Crystal record: PNO2Br6 (C2/m)

This crystal was modelled from PNO2F6 (C2/m) by replacing F by Br.

Structure relaxed by rev-vdW-DF2 in the program VASP. Also run on that structure: the hybrid HSE06+D3(BJ) (VASP), r2SCAN+D3(BJ) (GPAW) and mBEEF (VASP).

Computing times, on virtual CPUs of a shared Intel Xeon server
Method | k-points | One run
rev-vdW-DF2 (VASP) | 5×5×4 | not given
r2SCAN+D3(BJ) (GPAW) | 5×5×4 | 16 min on 8 CPUs
mBEEF (VASP) | 5×5×4 | not given
HSE06+D3(BJ) (VASP) | 3×3×3 | not given
HSE12 (VASP) | 3×3×3 | not given
One run is the wall time to compute the 10-atom cell from scratch, at fixed geometry with those k-points, plus any analysis of its bands, orbitals and charges, which differs between methods. Semilocal runs correct the energies, forces and stresses of HSE12 (VASP) for a coarse k-mesh, and a single run's time leaves them out.

A machine-learned potential finds that this structure, once disturbed, distorts and gains at least 126 meV per atom. The formation energy's elemental references include the Br2 molecule and orthorhombic P. mBEEF is a meta-GGA that was fitted to molecules, solids and adsorption together. mBEEF typically makes a semiconductor's gap 0.5 eV too narrow.

Property | Method and value
Band gap (eV) | rev-vdW-DF2 gives 0.26, HSE06+D3(BJ) gives 1.16, r2SCAN+D3(BJ) gives 0.45, mBEEF gives 0.41
Formation energy (eV/atom) | rev-vdW-DF2 gives −0.245
Volume per atom (Å³) | rev-vdW-DF2 gives 24.59

The rev-vdW-DF2 gap is so narrow that the bands may be crossed or inverted. LDA in the program GPAW disagrees on the formation energy, giving −0.419 eV/atom. The hybrid HSE12 in the program VASP disagrees on the band gap, giving 1.50 eV. The machine-learned potential SevenNet-0+D3(BJ) has no result, as it relaxes the crystal to another structure.

data_PNO2Br6
_symmetry_space_group_name_H-M 'C2/m'
_symmetry_Int_Tables_number 12
_cell_length_a 11.147
_cell_length_b 7.135
_cell_length_c 6.246
_cell_angle_alpha 90
_cell_angle_beta 98.12
_cell_angle_gamma 90
loop_
_atom_site_label
_atom_site_fract_x
_atom_site_fract_y
_atom_site_fract_z
N1 0 0.5 0.5
O1 0.4114 0 0.38
Br1 0.1216 0 0.7095
Br2 0.1306 0.2362 0.1767
P1 0 0 0

P has 6 Br at 2.39 to 2.41 Å.